Crystal record: InGaAl2O6 (C2/c)

The starting structure is a calculated one from the Alexandria database (agm004976145).

How was it computed?
HSE06: hybrid DFT (our DFT code), gave the structure
r2SCAN: meta-GGA DFT (our DFT code), relaxed for itself
MACE-MPA-0+D3(BJ): machine-learned potential, relaxed for itself

Computing times, on virtual CPUs of a shared AMD EPYC server
Method | k-points | One run
HSE06 (our DFT code) | 4×4×4 | 72 s on 2 CPUs
HSE06 (VASP) | 3×3×3 | not given
r2SCAN (our DFT code) | 4×4×4 | 44 s on 1 CPU
rMS-RPBEl (VASP) | 4×4×4 | not given
r2SCAN+D3(BJ)-ATM (our DFT code) | 4×4×4 | 30 s on 1 CPU
MACE-MPA-0+D3(BJ) | n/a | under 1 s on 1 CPU
One run is the wall time to compute the 20-atom cell from scratch, at fixed geometry with those k-points, plus any analysis of its bands, orbitals and charges, which differs between methods. Semilocal runs correct the energies, forces and stresses of HSE06 (VASP) for a coarse k-mesh, and a single run's time leaves them out.

Where are the atoms?
Monoclinic, C2/c (No. 15), with a = 8.805 Å, b = 10.151 Å, c = 5.743 Å, β = 115.3°
O 8f (0.107, 0.7478, 0.083), 8f (0.384, 0.0559, 0.027), 8f (0.130, 0.0729, 0.170)
Al 8f (0.367, 0.0766, 0.320)
Ga 4e (0, 0.1970, 1/4)
In 4e (0, 0.1039, 3/4)

Al has 5 O at 1.76 to 1.99 Å; In has 6 O at 2.20 to 2.28 Å; Ga has 4 O at 1.82 to 1.89 Å.

What is known of its stability?
At 0 K, PBEsol in our DFT code finds no imaginary vibration at the zone centre.

What does the calculation predict?
Band gap (eV): HSE06 gives 3.56, r2SCAN gives 2.48
Formation energy (eV/atom): HSE06 gives −2.381, r2SCAN gives −2.537, MACE-MPA-0+D3(BJ) gives −2.499
Volume per atom (Å³): HSE06 gives 11.60, r2SCAN gives 11.58, MACE-MPA-0+D3(BJ) gives 11.78
Bulk modulus (GPa): MACE-MPA-0+D3(BJ) gives 112
Harmonic-mean electron mass (m_e): r2SCAN gives 0.347
Harmonic-mean hole mass (m_e): r2SCAN gives 1.21

In HSE06 the gap is direct; the valence edge is mainly O p; the conduction edge is mainly In s and O s.